Computed properties of TiMn2Pt (P4/mmm)

The starting structure is a calculated one from the Alexandria database (agm002358462).

How was it computed?
r2SCAN: meta-GGA DFT (VASP), gave the structure
PBEsol: plane-wave DFT (VASP), relaxed for itself
MACE-MPA-0: machine-learned potential, relaxed for itself

Computing times, on virtual CPUs of a shared Intel Xeon server
Method | k-points | One run
r2SCAN (VASP) | 9×9×9 | not given
r2SCAN (GPAW) | 9×9×9 | 2.8 min on 8 CPUs
PBEsol (VASP) | 9×9×9 | not given
r2SCAN+SOC (VASP) | 9×9×9 | not given
OFR2 (VASP) | 9×9×9 | not given
LAK (VASP) | 9×9×9 | not given
HSE06 (VASP) | 8×8×8 | not given
MACE-MPA-0 | n/a | under 1 s on 1 CPU
PBEsol+DMFT (w2dynamics) | 16×16×16 | not given
One run is the wall time to compute the 4-atom cell from scratch, at fixed geometry with those k-points, plus any analysis of its bands, orbitals and charges, which differs between methods. HSE06 (VASP) takes its exact exchange from every second k-point along each axis. DMFT's k-points and times are for primitive cells, which can have fewer atoms, and one run covers its bands and all the iterations of its loop.

r2SCAN tends to overstate a metal's moments. The formation energy's elemental references include antiferromagnetic fcc Mn. The density of states is a broadened average over interpolated bands, and can be 20% or more from the value at the Fermi level itself. Bulk TiMn2Pt was computed with parallel spins. At its relaxed geometry under PBEsol, the lower of two antiparallel starts ends about 35 meV per magnetic atom lower, so the moment, gap and stability given are not the ground state's. That test may not hold for r2SCAN, which finds much larger moments.

Where are the atoms?
The crystal is tetragonal (P4/mmm). Its primitive cell in extended XYZ format, in Å:
4
Lattice="3.9848 0 0 0 3.9848 0 0 0 3.7335" pbc="T T T"
Ti 0 0 0
Mn 0 1.992 1.867
Mn 1.992 0 1.867
Pt 1.992 1.992 0

What does the calculation predict?
Formation energy (eV/atom): PBEsol gives −0.356, MACE-MPA-0 gives −0.438
Spin moment per atom (μB): PBEsol gives 1.00
Volume per atom (Å³): PBEsol gives 13.21, MACE-MPA-0 gives 14.23
Bulk modulus (GPa): PBEsol gives 172, MACE-MPA-0 gives 145
Density of states at E_F (states/eV per atom): PBEsol gives 1.11
Shear modulus (GPa): PBEsol gives 39, MACE-MPA-0 gives 56
Debye temperature from elasticity (K): PBEsol gives 268, MACE-MPA-0 gives 321
Highest phonon at Γ (cm⁻¹): PBEsol gives 282, MACE-MPA-0 gives 271

RPA@PBEsol in the program VASP has no result, as its orbitals don't keep the cell's spin state. Dynamical mean-field theory (PBEsol+DMFT in w2dynamics; U = 6 eV and J = 0.76 eV on Mn d; U = 3.7 eV and J = 0.57 eV on Ti d) describes the paramagnet at 600 K. Such results depend on U and J. The paramagnet is a bad metal, in which d electrons of Mn scatter too strongly to form quasiparticles, so it has no mass enhancement. It has unscreened d moments of up to 3.0 μB.

What is known of its stability?
At 0 K, PBEsol finds no imaginary vibration at the zone centre.